Relaxed structures: TaCuAl2

Shear strain was applied to TaCuAl2 between [100] and [001]. The strain is the decrease of the right angle between them, in hundredths of a radian. Indices refer to the conventional cell of the ordered crystal (I4/mmm). On the tetragonal axes of the simpler crystal in which Cu and Ta aren't told apart, [001] is of the type <001> and [100] is of the type <110>. Only the atoms relaxed in the strained cells.

TaCuAl2 (I4/mmm), +1.12% shear strain between [100] and [001], relaxed in PBE (GPAW):
{"group": "C2/m", "cell": {"a": 9.369, "b": 3.814, "c": 3.814, "beta": 113.38}, "sites": [["Al", "4i", 0.25, 0.5, 0.2505], ["Cu", "2d", 0, 0.5, 0.5], ["Ta", "2a", 0, 0, 0]]}

TaCuAl2 (I4/mmm), +2.25% shear strain between [100] and [001], relaxed in PBE (GPAW):
{"group": "C2/m", "cell": {"a": 9.33, "b": 3.814, "c": 3.814, "beta": 112.84}, "sites": [["Al", "4i", 0.2499, 0.5, 0.2509], ["Cu", "2d", 0, 0.5, 0.5], ["Ta", "2a", 0, 0, 0]]}

TaCuAl2 (I4/mmm), +3.38% shear strain between [100] and [001], relaxed in PBE (GPAW):
{"group": "C2/m", "cell": {"a": 9.291, "b": 3.814, "c": 3.815, "beta": 112.29}, "sites": [["Al", "4i", 0.2497, 0.5, 0.2513], ["Cu", "2d", 0, 0.5, 0.5], ["Ta", "2a", 0, 0, 0]]}
